Relaxed structures: TiRu2RhAl2

In TiRu2RhAl2, every Rh atom was replaced by Ag, Ir or Pt. Each began in the structure of TiRu2RhAl2, and the atoms and the lattice relaxed within its symmetry.

TiRu2RhAl2 (Cmmm), relaxed in PBEsol (our DFT code):
{"group": "Cmmm", "cell": {"a": 4.262, "b": 12.552, "c": 3.027}, "sites": [["Al", "4i", 0, 0.3326, 0], ["Rh", "2c", 0, 0.5, 0.5], ["Ru", "4j", 0, 0.166, 0.5], ["Ti", "2a", 0, 0, 0]]}

TiRu2RhAl2 (Cmmm), relaxed in BEEF-vdW (VASP):
{"group": "Cmmm", "cell": {"a": 4.311, "b": 12.705, "c": 3.065}, "sites": [["Al", "4i", 0, 0.3325, 0], ["Rh", "2c", 0, 0.5, 0.5], ["Ru", "4j", 0, 0.1661, 0.5], ["Ti", "2a", 0, 0, 0]]}

TiRu2RhAl2 (Cmmm), relaxed in optB86b-vdW (VASP):
{"group": "Cmmm", "cell": {"a": 4.282, "b": 12.609, "c": 3.042}, "sites": [["Al", "4i", 0, 0.3326, 0], ["Rh", "2c", 0, 0.5, 0.5], ["Ru", "4j", 0, 0.1661, 0.5], ["Ti", "2a", 0, 0, 0]]}

TiRu2RhAl2 (Cmmm), relaxed in r2SCAN+SOC (our DFT code):
{"group": "Cmmm", "cell": {"a": 4.275, "b": 12.61, "c": 3.036}, "sites": [["Al", "4i", 0, 0.3322, 0], ["Rh", "2c", 0, 0.5, 0.5], ["Ru", "4j", 0, 0.1659, 0.5], ["Ti", "2a", 0, 0, 0]]}

TiRu2RhAl2 (Cmmm), relaxed in HSE06 (our DFT code):
{"group": "Cmmm", "cell": {"a": 4.26, "b": 12.561, "c": 3.024}, "sites": [["Al", "4i", 0, 0.3316, 0], ["Rh", "2c", 0, 0.5, 0.5], ["Ru", "4j", 0, 0.1653, 0.5], ["Ti", "2a", 0, 0, 0]]}

TiRu2AgAl2 (Cmmm), relaxed in r2SCAN (our DFT code):
{"group": "Cmmm", "cell": {"a": 4.378, "b": 12.578, "c": 3.126}, "sites": [["Ag", "2c", 0, 0.5, 0.5], ["Al", "4i", 0, 0.3254, 0], ["Ru", "4j", 0, 0.1635, 0.5], ["Ti", "2a", 0, 0, 0]]}

TiRu2AgAl2 (Cmmm), relaxed in PBEsol (our DFT code):
{"group": "Cmmm", "cell": {"a": 4.364, "b": 12.5, "c": 3.116}, "sites": [["Ag", "2c", 0, 0.5, 0.5], ["Al", "4i", 0, 0.3264, 0], ["Ru", "4j", 0, 0.1637, 0.5], ["Ti", "2a", 0, 0, 0]]}

TiRu2AgAl2 (Cmmm), relaxed in r2SCAN+SOC (our DFT code):
{"group": "Cmmm", "cell": {"a": 4.377, "b": 12.58, "c": 3.126}, "sites": [["Ag", "2c", 0, 0.5, 0.5], ["Al", "4i", 0, 0.3255, 0], ["Ru", "4j", 0, 0.1635, 0.5], ["Ti", "2a", 0, 0, 0]]}

TiRu2AgAl2 (Cmmm), relaxed in HSE06 (our DFT code):
{"group": "Cmmm", "cell": {"a": 4.359, "b": 12.537, "c": 3.127}, "sites": [["Ag", "2c", 0, 0.5, 0.5], ["Al", "4i", 0, 0.3242, 0], ["Ru", "4j", 0, 0.1626, 0.5], ["Ti", "2a", 0, 0, 0]]}

TiRu2IrAl2 (Cmmm), relaxed in PBEsol (our DFT code):
{"group": "Cmmm", "cell": {"a": 4.276, "b": 12.602, "c": 3.022}, "sites": [["Al", "4i", 0, 0.3322, 0], ["Ir", "2c", 0, 0.5, 0.5], ["Ru", "4j", 0, 0.1666, 0.5], ["Ti", "2a", 0, 0, 0]]}

TiRu2IrAl2 (Cmmm), relaxed in BEEF-vdW (VASP):
{"group": "Cmmm", "cell": {"a": 4.325, "b": 12.745, "c": 3.056}, "sites": [["Al", "4i", 0, 0.3323, 0], ["Ir", "2c", 0, 0.5, 0.5], ["Ru", "4j", 0, 0.1668, 0.5], ["Ti", "2a", 0, 0, 0]]}

TiRu2IrAl2 (Cmmm), relaxed in optB86b-vdW (VASP):
{"group": "Cmmm", "cell": {"a": 4.298, "b": 12.663, "c": 3.037}, "sites": [["Al", "4i", 0, 0.3322, 0], ["Ir", "2c", 0, 0.5, 0.5], ["Ru", "4j", 0, 0.1668, 0.5], ["Ti", "2a", 0, 0, 0]]}

TiRu2IrAl2 (Cmmm), relaxed in r2SCAN+SOC (our DFT code):
{"group": "Cmmm", "cell": {"a": 4.291, "b": 12.645, "c": 3.031}, "sites": [["Al", "4i", 0, 0.332, 0], ["Ir", "2c", 0, 0.5, 0.5], ["Ru", "4j", 0, 0.1667, 0.5], ["Ti", "2a", 0, 0, 0]]}

TiRu2IrAl2 (Cmmm), relaxed in HSE06 (our DFT code):
{"group": "Cmmm", "cell": {"a": 4.279, "b": 12.592, "c": 3.019}, "sites": [["Al", "4i", 0, 0.3314, 0], ["Ir", "2c", 0, 0.5, 0.5], ["Ru", "4j", 0, 0.166, 0.5], ["Ti", "2a", 0, 0, 0]]}

TiRu2PtAl2 (Cmmm), relaxed in PBEsol (our DFT code):
{"group": "Cmmm", "cell": {"a": 4.267, "b": 12.452, "c": 3.11}, "sites": [["Al", "4i", 0, 0.3291, 0], ["Pt", "2c", 0, 0.5, 0.5], ["Ru", "4j", 0, 0.1639, 0.5], ["Ti", "2a", 0, 0, 0]]}

TiRu2PtAl2 (Cmmm), relaxed in r2SCAN+SOC (our DFT code):
{"group": "Cmmm", "cell": {"a": 4.275, "b": 12.52, "c": 3.118}, "sites": [["Al", "4i", 0, 0.3287, 0], ["Pt", "2c", 0, 0.5, 0.5], ["Ru", "4j", 0, 0.1639, 0.5], ["Ti", "2a", 0, 0, 0]]}

TiRu2PtAl2 (Cmmm), relaxed in HSE06 (our DFT code):
{"group": "Cmmm", "cell": {"a": 4.265, "b": 12.508, "c": 3.098}, "sites": [["Al", "4i", 0, 0.3283, 0], ["Pt", "2c", 0, 0.5, 0.5], ["Ru", "4j", 0, 0.1635, 0.5], ["Ti", "2a", 0, 0, 0]]}

TiRu2AgAl2 (Cmmm), held on the lattice of TiRu2RhAl2, relaxed in r2SCAN (our DFT code):
{"group": "Cmmm", "cell": {"a": 4.276, "b": 12.61, "c": 3.036}, "sites": [["Ag", "2c", 0, 0.5, 0.5], ["Al", "4i", 0, 0.3253, 0], ["Ru", "4j", 0, 0.1632, 0.5], ["Ti", "2a", 0, 0, 0]]}

TiRu2AgAl2 (Cmmm), held on the lattice of TiRu2RhAl2, relaxed in PBEsol (our DFT code):
{"group": "Cmmm", "cell": {"a": 4.262, "b": 12.552, "c": 3.027}, "sites": [["Ag", "2c", 0, 0.5, 0.5], ["Al", "4i", 0, 0.3261, 0], ["Ru", "4j", 0, 0.1633, 0.5], ["Ti", "2a", 0, 0, 0]]}

TiRu2AgAl2 (Cmmm), held on the lattice of TiRu2RhAl2, relaxed in r2SCAN+SOC (our DFT code):
{"group": "Cmmm", "cell": {"a": 4.275, "b": 12.61, "c": 3.036}, "sites": [["Ag", "2c", 0, 0.5, 0.5], ["Al", "4i", 0, 0.3253, 0], ["Ru", "4j", 0, 0.1632, 0.5], ["Ti", "2a", 0, 0, 0]]}

TiRu2AgAl2 (Cmmm), held on the lattice of TiRu2RhAl2, relaxed in HSE06 (our DFT code):
{"group": "Cmmm", "cell": {"a": 4.26, "b": 12.561, "c": 3.024}, "sites": [["Ag", "2c", 0, 0.5, 0.5], ["Al", "4i", 0, 0.324, 0], ["Ru", "4j", 0, 0.1622, 0.5], ["Ti", "2a", 0, 0, 0]]}
